Cubic TiFeCo2 from first principles

This crystal was modelled from TiCo (Pm-3m) by replacing 50% of the Ti by Fe in an ordered pattern.

How was it computed?
The geometry is from PBEsol (VASP, 450 eV cutoff) under symmetry constraints. Single-point runs followed with r2SCAN (VASP). Values from the machine-learned potential MACE-MPA-0 follow a separate relaxation.

Computing times, on virtual CPUs of a shared server
Method | k-points | One run
PBEsol (VASP) | 13×13×13 | 2 min on 1 CPU
r2SCAN (VASP) | 13×13×13 | 4.7 min on 2 CPUs
MACE-MPA-0 | n/a | under 1 s on 1 CPU
One run is the wall time to compute the 4-atom cell from scratch, at fixed geometry with those k-points, plus any analysis of its bands, orbitals and charges, which differs between methods.

The plasma energy is the unscreened one, from the bands' slopes on the Fermi surface, which was sampled on a fine grid of its own, and not on the k-mesh. It is not the plasmon's energy, which is shifted by transitions between bands. Among metals that have been measured, Drude fits to optical data mostly come within 10% of such values for simple and noble metals. They are up to about 40% lower for transition metals and their compounds, and lower still for strongly correlated ones. Bulk TiFeCo2 was computed with parallel spins. At its relaxed geometry under PBEsol, one antiparallel start ends about 70 meV per magnetic atom higher, and no other order was tried.

Where are the atoms?
The crystal is cubic (Fm-3m). Its primitive cell in extended XYZ format, in Å:
4
Lattice="2.8643 0 2.8643 0 2.8643 2.8643 -2.8643 0 2.8643" pbc="T T T"
Fe 0 0 0
Ti 0 0 2.864
Co -1.432 1.432 4.296
Co 1.432 1.432 4.296

What is known of its stability?
At 0 K, PBEsol finds no imaginary vibration at the zone centre.

What does the calculation predict?
Formation energy (eV/atom): PBEsol gives −0.219, MACE-MPA-0 gives −0.216
Spin moment per atom (μB): PBEsol gives 1.29, r2SCAN gives 1.41
Volume per atom (Å³): PBEsol gives 11.75, MACE-MPA-0 gives 12.28
Drude plasma energy (mean over directions), in eV: PBEsol gives 4.66

It has no band gap in PBEsol.